Relaxed structures: Ca2AuCuP2

One point defect at a time was put into Ca2AuCuP2: P vacancy (next to 3 Cu); Au-on-Ca antisite. The perfect cell has 24 atoms. Its lattice was held, and the atoms relaxed.

Ca2AuCuP2 (P-6m2), relaxed in r2SCAN+SOC:
{"group": "P-6m2", "cell": {"a": 4.143, "c": 7.925}, "sites": [["Au", "1f", "2/3", "1/3", 0.5], ["Ca", "2g", 0, 0, 0.2454], ["Cu", "1c", "1/3", "2/3", 0], ["P", "1d", "1/3", "2/3", 0.5], ["P", "1e", "2/3", "1/3", 0]]}

A neutral P vacancy (next to 3 Cu) in Ca2AuCuP2 (P-6m2), 24-atom cell, relaxed in r2SCAN:
{"group": "P-6m2", "cell": {"a": 8.303, "c": 7.915}, "sites": [["Au", "1b", 0, 0, 0.5], ["Au", "3k", 0.0013, 0.5007, 0.5], ["Ca", "2i", "2/3", "1/3", 0.2544], ["Ca", "6n", 0.1658, 0.3317, 0.242], ["Cu", "1c", "1/3", "2/3", 0], ["Cu", "3j", 0.3613, 0.1807, 0], ["P", "1d", "1/3", "2/3", 0.5], ["P", "3j", 0.0029, 0.5014, 0], ["P", "3k", 0.3324, 0.1662, 0.5]]}

A neutral P vacancy (next to 3 Cu) in Ca2AuCuP2 (P-6m2), 24-atom cell, relaxed in PBEsol:
{"group": "P-6m2", "cell": {"a": 8.231, "c": 7.846}, "sites": [["Au", "1d", "1/3", "2/3", 0.5], ["Au", "3k", 0.3345, 0.1673, 0.5], ["Ca", "2g", 0, 0, 0.2536], ["Ca", "6n", 0.0012, 0.5006, 0.2417], ["Cu", "1e", "2/3", "1/3", 0], ["Cu", "3j", 0.1526, 0.3051, 0], ["P", "1f", "2/3", "1/3", 0.5], ["P", "3j", 0.3372, 0.1686, 0], ["P", "3k", 0.1671, 0.3342, 0.5]]}

A neutral P vacancy (next to 3 Cu) in Ca2AuCuP2 (P-6m2), 24-atom cell, relaxed in r2SCAN+SOC:
{"group": "P-6m2", "cell": {"a": 8.286, "c": 7.925}, "sites": [["Au", "1b", 0, 0, 0.5], ["Au", "3k", 0.0012, 0.5006, 0.5], ["Ca", "2i", "2/3", "1/3", 0.2547], ["Ca", "6n", 0.1658, 0.3316, 0.2424], ["Cu", "1c", "1/3", "2/3", 0], ["Cu", "3j", 0.3616, 0.1808, 0], ["P", "1d", "1/3", "2/3", 0.5], ["P", "3j", 0.0031, 0.5016, 0], ["P", "3k", 0.3323, 0.1661, 0.5]]}

A neutral Au-on-Ca antisite in Ca2AuCuP2 (P-6m2), 24-atom cell, relaxed in r2SCAN:
24
Lattice="0 0 7.9147 4.1516 7.1908 0 -4.1516 7.1908 0" pbc="T T T"
P 0.021 4.797 0.044
Cu -2.125 6.016 0.075
Cu 2.161 5.954 0.056
Au -0.543 1.132 1.913
Ca 0.036 7.135 1.947
Ca -2.067 10.727 1.916
Ca 2.018 10.845 1.93
Au -2.07 8.281 3.921
P -0.057 9.609 3.898
Au -0.015 12.052 3.901
Au 0.003 4.622 4.002
P -2.032 5.904 4.017
P -0.029 2.229 4.064
P 2.015 5.914 4.062
Au 1.915 8.31 4.127
Ca -0.042 7.071 6.037
Ca -1.972 10.752 5.978
Ca 2.042 10.794 6.016
Ca 0.03 14.316 6.043
Cu 0.148 2.477 7.807
P -1.995 8.379 7.848
P 2.128 8.324 7.853
Cu 0.059 9.531 7.904
P 0.026 11.909 7.893

A neutral Au-on-Ca antisite in Ca2AuCuP2 (P-6m2), 24-atom cell, relaxed in PBEsol:
24
Lattice="0 0 7.8464 4.1155 7.1282 0 -4.1155 7.1282 0" pbc="T T T"
P 0.009 4.772 0.038
Cu 2.133 5.917 0.05
P 2.126 8.268 0.008
Cu 0.037 9.447 0.016
P 0.015 11.804 0.003
Cu -2.114 5.948 0.069
Au -0.288 1.04 1.897
Ca 0.025 7.062 1.917
Ca -2.078 10.65 1.891
Ca 2.045 10.69 1.913
Au -2.094 8.209 3.805
Au -0.02 11.921 3.816
P -0.07 9.5 3.894
Au 0 4.626 3.963
P -2.034 5.854 4.017
Au 1.941 8.251 3.986
P -0.037 2.258 4.097
P 2.01 5.874 4.077
Ca -1.96 10.658 5.933
Ca -0.042 7.058 5.97
Ca 1.99 10.693 5.958
Ca 0.015 14.189 5.984
Cu 0.078 2.467 7.694
P -2.028 8.298 7.824

A neutral Au-on-Ca antisite in Ca2AuCuP2 (P-6m2), 24-atom cell, relaxed in r2SCAN+SOC:
24
Lattice="0 0 7.9254 4.1429 7.1757 0 -4.1429 7.1757 0" pbc="T T T"
P 0.021 4.789 0.043
Cu 2.156 5.941 0.057
Cu -2.119 6.004 0.073
Au -0.551 1.137 1.911
Ca 0.035 7.123 1.945
Ca -2.064 10.705 1.918
Ca 2.012 10.828 1.929
Au -2.066 8.267 3.934
P -0.053 9.577 3.916
Au -0.015 12.007 3.919
Au -0.002 4.62 4.008
P -2.036 5.894 4.014
P -0.027 2.228 4.056
P 2.014 5.897 4.059
Au 1.923 8.287 4.128
Ca -0.038 7.06 6.047
Ca -1.973 10.73 5.993
Ca 2.042 10.769 6.027
Ca 0.031 14.285 6.055
Cu 0.147 2.472 7.82
P 2.125 8.307 7.865
P -1.991 8.362 7.857
Cu 0.059 9.513 7.915
P 0.026 11.885 7.902
